Relaxed structures: Pt2CuIn

Films of Pt2CuIn with (100) faces were cut to different thicknesses. Each has the bulk's composition, and bare surfaces. Indices refer to the conventional cell of the ordered crystal (I4/mmm). On the tetragonal axes of the simpler crystal in which Cu and In aren't told apart, (100) is of the type {110}. The in-plane lattice was held at the bulk's, and all atoms relaxed.

Pt2CuIn (I4/mmm), relaxed in r2SCAN+SOC:
{"group": "I4/mmm", "cell": {"a": 4.053, "c": 7.493}, "sites": [["Cu", "2a", 0, 0, 0], ["In", "2b", 0, 0, 0.5], ["Pt", "4d", 0, 0.5, 0.25]]}

The (100) surface of Pt2CuIn (I4/mmm), 4.0 Å film, relaxed in r2SCAN:
8
Lattice="4.0636 0 0 0 7.467 0 0 0 15.0156" pbc="T T F"
In 2.032 0 6.241
Pt 0 1.889 6.625
Cu 2.032 3.734 6.582
Pt 0 5.578 6.625
Cu 0 0 8.434
Pt 2.032 1.845 8.391
Pt 2.032 5.623 8.391
In 0 3.734 8.774

The (100) surface of Pt2CuIn (I4/mmm), 4.0 Å film, relaxed in PBEsol:
8
Lattice="4.0312 0 0 0 7.4662 0 0 0 15.0156" pbc="T T F"
In 2.016 0 6.24
Pt 0 1.911 6.629
Cu 2.016 3.733 6.605
Pt 0 5.555 6.629
Cu 0 0 8.41
Pt 2.016 1.822 8.386
Pt 2.016 5.644 8.386
In 0 3.733 8.776

The (100) surface of Pt2CuIn (I4/mmm), 4.0 Å film, relaxed in r2SCAN+SOC:
8
Lattice="4.053 0 0 0 7.4928 0 0 0 15.0156" pbc="T T F"
In 2.027 0 6.227
Pt 0 1.904 6.634
Cu 2.027 3.746 6.591
Pt 0 5.589 6.634
Cu 0 0 8.425
Pt 2.027 1.842 8.381
Pt 2.027 5.651 8.381
In 0 3.746 8.788

The (100) surface of Pt2CuIn (I4/mmm), 6.0 Å film, relaxed in r2SCAN:
12
Lattice="4.0636 0 0 0 7.467 0 0 0 17.0312" pbc="T T F"
In 2.032 0 6.256
Pt 0 1.812 6.623
Cu 2.032 3.734 6.576
Pt 0 5.655 6.623
Cu 0 0 8.516
Pt 2.032 1.798 8.516
In 0 3.734 8.516
Pt 2.032 5.669 8.516
Pt 0 1.812 10.408
Pt 0 5.655 10.408
Cu 2.032 3.734 10.455
In 2.032 0 10.776

The (100) surface of Pt2CuIn (I4/mmm), 6.0 Å film, relaxed in PBEsol:
12
Lattice="4.0312 0 0 0 7.4662 0 0 0 17.0312" pbc="T T F"
In 2.016 0 6.265
Pt 0 1.82 6.635
Cu 2.016 3.733 6.595
Pt 0 5.646 6.635
Cu 0 0 8.516
Pt 2.016 1.784 8.516
In 0 3.733 8.516
Pt 2.016 5.682 8.516
Pt 0 1.82 10.396
Cu 2.016 3.733 10.436
Pt 0 5.646 10.396
In 2.016 0 10.766

The (100) surface of Pt2CuIn (I4/mmm), 6.0 Å film, relaxed in r2SCAN+SOC:
12
Lattice="4.053 0 0 0 7.4928 0 0 0 17.0312" pbc="T T F"
In 2.027 0 6.25
Pt 0 1.816 6.629
Cu 2.027 3.746 6.583
Pt 0 5.677 6.629
Cu 0 0 8.516
Pt 2.027 1.8 8.516
In 0 3.746 8.516
Pt 2.027 5.693 8.516
Pt 0 1.816 10.402
Cu 2.027 3.746 10.448
Pt 0 5.677 10.402
In 2.027 0 10.781

The (100) surface of Pt2CuIn (I4/mmm), 8.1 Å film, relaxed in r2SCAN:
16
Lattice="4.0636 0 0 0 7.467 0 0 0 19.0467" pbc="T T F"
In 2.032 0 6.211
Pt 0 1.807 6.602
Cu 2.032 3.734 6.571
Pt 0 5.66 6.602
Cu 0 0 8.521
Pt 2.032 1.824 8.505
In 0 3.734 8.505
Pt 2.032 5.643 8.505
In 2.032 0 10.542
Pt 0 1.91 10.542
Cu 2.032 3.734 10.526
Pt 0 5.557 10.542
Pt 2.032 1.927 12.445
Pt 2.032 5.54 12.445
Cu 0 0 12.476
In 0 3.734 12.836

The (100) surface of Pt2CuIn (I4/mmm), 8.1 Å film, relaxed in PBEsol:
16
Lattice="4.0312 0 0 0 7.4662 0 0 0 19.0467" pbc="T T F"
In 2.016 0 6.241
Pt 0 1.819 6.622
Cu 2.016 3.733 6.594
Pt 0 5.647 6.622
Cu 0 0 8.522
Pt 2.016 1.821 8.513
In 0 3.733 8.518
Pt 2.016 5.645 8.513
In 2.016 0 10.529
Pt 0 1.912 10.534
Cu 2.016 3.733 10.525
Pt 0 5.554 10.534
Pt 2.016 1.914 12.424
Pt 2.016 5.552 12.424
Cu 0 0 12.453
In 0 3.733 12.806

The (100) surface of Pt2CuIn (I4/mmm), 8.1 Å film, relaxed in r2SCAN+SOC:
16
Lattice="4.053 0 0 0 7.4928 0 0 0 19.0467" pbc="T T F"
In 2.027 0 6.212
Pt 0 1.808 6.611
Cu 2.027 3.746 6.582
Pt 0 5.684 6.611
Cu 0 0 8.527
Pt 2.027 1.83 8.506
In 0 3.746 8.506
Pt 2.027 5.663 8.506
In 2.027 0 10.541
Pt 0 1.916 10.541
Cu 2.027 3.746 10.52
Pt 0 5.576 10.541
Pt 2.027 1.938 12.435
Pt 2.027 5.555 12.435
Cu 0 0 12.465
In 0 3.746 12.835
